Orthorhombic Mg2Pb3S3Se2 from first principles

The starting structure is that of PbS (Fm-3m), with 2/5 of the Pb replaced by Mg and 2/5 of the S replaced by Se in one ordered arrangement.

Structure relaxed by HSE06 in the program VASP. Relaxed separately: r2SCAN (VASP) and the machine-learned potential MACE-MPA-0.

Computing times, on virtual CPUs of a shared AMD EPYC server
Method | k-points | One run
HSE06 (VASP) | 3×3×3 | 5.7 min on 12 CPUs
r2SCAN (VASP) | 6×6×6 | 4.1 min on 4 CPUs
r2SCAN+D3(BJ) (VASP) | 6×6×6 | 8.9 min on 1 CPU
MACE-MPA-0 | n/a | under 1 s on 1 CPU
One run is the wall time to compute the 10-atom cell from scratch, at fixed geometry with those k-points, plus any analysis of its bands, orbitals and charges, which differs between methods. Semilocal runs correct the energies, forces and stresses of HSE06 (VASP) for a coarse k-mesh, and a single run's time leaves them out.

A machine-learned potential finds that this structure, once disturbed, distorts and gains at least 7 meV per atom. Spin-orbit coupling is left out of the properties listed below, though the crystal holds Pb. The formation energy's elemental references include the S8 molecule. The HSE06 k-mesh is coarse, which can put its gap about 0.1 eV off.

Property | Method and value
Band gap (eV) | HSE06 gives 1.05, r2SCAN gives 0.90
Formation energy (eV/atom) | HSE06 gives −0.860, r2SCAN gives −0.955, MACE-MPA-0 gives −0.788
Volume per atom (Å³) | HSE06 gives 24.30, r2SCAN gives 24.42, MACE-MPA-0 gives 24.92
Harmonic-mean electron mass (m_e) | r2SCAN gives 0.304
Harmonic-mean hole mass (m_e) | r2SCAN gives 0.27

In HSE06 the gap is indirect. HLE16 in the program VASP disagrees on the band gap, giving 1.57 eV. PBEsol in the program VASP disagrees on the band gap, giving 0.57 eV.

At 0 K, MACE-MPA-0 finds it unstable, with imaginary vibration at the zone centre (down to 120i cm⁻¹).

The crystal is orthorhombic (Imm2). Its primitive cell in extended XYZ format, in Å:
10
Lattice="-4.0188 0 0 0 5.8559 0 2.0094 -2.928 -10.3239" pbc="T T T"
Mg -2.009 2.928 -10.287
Mg 0 0 -4.129
S 0 2.928 -4.228
S -2.009 0 -5.749
S 0 2.928 -8.655
Se -2.009 0 -10.272
Se -2.009 0 -2.078
Pb -2.009 2.928 -2.159
Pb -2.009 2.928 -6.196
Pb 0 0 -8.19